Relaxed structures: Ge5Si3

In Ge5Si3, one Si atom in 12 (site 3 of 3) was replaced by As or In. All runs used one cell of 32 atoms, in which the atoms and the lattice relaxed.

Ge5Si3 (P1), relaxed in PBEsol (GPAW):
32
Lattice="5.3626 -1.9801 6.7338 6.5511 5.9265 -0.0015 -7.7436 1.9753 6.7305" pbc="T T T"
Ge 0.619 1.977 1.233
Si 2.985 1.974 1.674
Ge 3.551 3.951 2.92
Ge -0.585 1.974 3.389
Ge 5.967 3.949 3.389
Si -0.024 -0.001 4.656
Si 6.528 1.973 4.656
Si -0.025 3.951 4.655
Ge 2.348 -0.004 5.055
Ge -4.205 1.974 5.053
Ge 2.347 3.948 5.053
Ge 3.002 1.973 6.336
Ge 9.554 3.947 6.336
Ge -3.551 3.951 6.334
Ge 3.001 5.925 6.334
Si -1.172 -0.002 6.713
Si 5.38 1.972 6.713
Si -1.173 3.95 6.712
Ge -0.571 1.974 7.965
Ge 5.981 3.949 7.965
Ge -0.572 5.926 7.963
Si 1.795 1.972 8.406
Si 8.347 3.946 8.406
Si 1.794 5.924 8.404
Ge 2.362 -0.004 9.654
Ge -4.192 1.974 9.652
Ge 2.361 3.948 9.652
Ge -1.776 1.972 10.121
Ge 4.776 3.946 10.121
Si -1.214 -0.003 11.389
Ge 1.156 3.946 11.785
Si -2.363 -0.005 13.445

As substituting for Si (site 3 of 3) in Ge5Si3 (P1), 1 in 12, relaxed in PBEsol (GPAW):
32
Lattice="5.3768 -1.995 6.7533 6.5547 5.9502 0.0032 -7.7399 1.9798 6.7276" pbc="T T T"
Ge 0.631 1.98 1.225
Si 2.992 1.981 1.684
Ge 3.557 3.962 2.923
Ge -0.558 1.978 3.39
Ge 5.97 3.957 3.401
Si -0.022 -0.009 4.655
Si 6.529 1.982 4.673
Si -0.021 3.958 4.657
Ge 2.346 -0.032 5.063
Ge -4.212 1.985 5.07
Ge 2.346 3.979 5.058
Ge 3.045 1.975 6.269
Ge -3.541 3.964 6.342
Ge 3.016 5.953 6.342
Ge 9.578 3.953 6.353
Si 5.409 1.971 6.742
Si -1.159 3.983 6.709
Si 5.397 5.929 6.712
Ge -0.642 1.982 7.957
Ge 5.997 3.961 7.978
Ge -0.565 5.955 7.972
As 1.808 1.974 8.42
Si 8.359 3.935 8.416
Si 1.799 5.962 8.405
Ge 2.398 -0.083 9.706
Ge -4.177 1.983 9.655
Ge 2.392 4.032 9.706
Ge 4.813 3.945 10.144
Ge -1.767 1.967 10.158
Si -1.203 -0.021 11.407
Ge 1.156 3.946 11.822
Si -2.341 -0.016 13.462

In substituting for Si (site 3 of 3) in Ge5Si3 (P1), 1 in 12, relaxed in PBEsol (GPAW):
32
Lattice="5.4087 -1.9943 6.7758 6.5882 5.9734 0.0151 -7.7649 1.9849 6.7351" pbc="T T T"
Ge 0.624 1.994 1.238
Si 3.002 1.99 1.681
Ge 3.576 3.973 2.905
Ge -0.562 1.95 3.424
Ge 5.996 3.988 3.418
Si 0.008 -0.018 4.696
Si 6.6 1.999 4.66
Si -0.033 3.967 4.665
Ge 2.352 3.966 5.032
Ge 2.387 -0.023 5.077
Ge -4.191 1.969 5.109
Ge 3.113 1.99 6.239
Ge -3.569 4.012 6.325
Ge 9.644 3.996 6.415
Ge 3 5.918 6.367
Si -7.727 1.98 6.725
Si 5.46 1.993 6.732
Si -1.202 3.989 6.73
Si 5.374 5.952 6.747
Ge -0.695 1.983 7.949
Ge 6.039 3.985 8.01
Ge -0.542 5.959 7.996
In 1.813 1.983 8.46
Si 8.414 3.963 8.479
Si 1.831 5.98 8.464
Ge -4.199 1.996 9.66
Ge 2.44 -0.116 9.772
Ge 2.461 4.085 9.758
Ge -1.788 1.983 10.163
Ge 4.863 4.002 10.201
Si -1.149 0.011 11.438
Ge 1.198 4.02 11.845
